Monoclinic Mg4Zn2Cd2TeSSe6 from first principles

Mg4Zn2Cd2TeSSe6 was derived from Mg2Cd2SSe3 (Cm; itself made from CdSe by substitution) by making a 2 + 2 superlattice of Cd and Zn (001) planes (on the ordered crystal's own axes), then replacing 50% of the S by Te in an ordered pattern.

We optimised the atoms and lattice with plane-wave r2SCAN in VASP, keeping the symmetry. We then ran the hybrid HSE06 (VASP) on the result.

Computing times, on virtual CPUs of a shared AMD EPYC server
Method | k-points | One run
r2SCAN (VASP) | 6×6×6 | not given
r2SCAN (GPAW) | 6×6×6 | 3.1 h on 8 CPUs
TPSS (VASP) | 6×6×6 | not given
MS1 (VASP) | 6×6×6 | not given
PBEsol0 (VASP) | 3×3×3 | not given
HSE06 (VASP) | 3×3×3 | not given
One run is the wall time to compute the 16-atom cell from scratch, at fixed geometry with those k-points, plus any analysis of its bands, orbitals and charges, which differs between methods.

Spin-orbit coupling is left out of the properties listed below, though the crystal holds Te. The formation energy's elemental references include the S8 molecule.

data_Mg4Zn2Cd2TeSSe6
_symmetry_space_group_name_H-M 'Cm'
_symmetry_Int_Tables_number 8
_cell_length_a 15.513
_cell_length_b 4.2
_cell_length_c 14.586
_cell_angle_alpha 90
_cell_angle_beta 117.87
_cell_angle_gamma 90
loop_
_atom_site_label
_atom_site_fract_x
_atom_site_fract_y
_atom_site_fract_z
Mg1 0.2399 0 0.2716
Mg2 0.2625 0 0.8078
Mg3 0.7612 0 0.0405
Mg4 0.7369 0 0.547
Te1 0.3044 0 0.4824
S1 0.3193 0 0.9948
Se1 0.0497 0 0.1888
Se2 0.0763 0 0.7078
Se3 0.8137 0 0.2339
Se4 0.812 0 0.7453
Se5 0.5521 0 0.429
Se6 0.5706 0 0.9666
Zn1 0.4925 0 0.0829
Cd1 0.5058 0 0.584
Zn2 0.9944 0 0.3251
Cd2 0.0053 0 0.8409

Property | r2SCAN | HSE06
Band gap (eV) | 1.64 | 2.10
Formation energy (eV/atom) | −1.082 | n/a
Volume per atom (Å³) | 26.25 | n/a
Harmonic-mean electron mass (m_e) | 0.159 | n/a

In r2SCAN the gap is nearly direct in this ordered cell; the valence edge is mainly Te p and Se p; the conduction edge is mainly Se s, Zn s and Cd s. PBEsol in the program VASP disagrees on the band gap, giving 1.02 eV.

At 0 K, the machine-learned potential PET-OMat-S finds no imaginary vibration in a supercell of 32 atoms.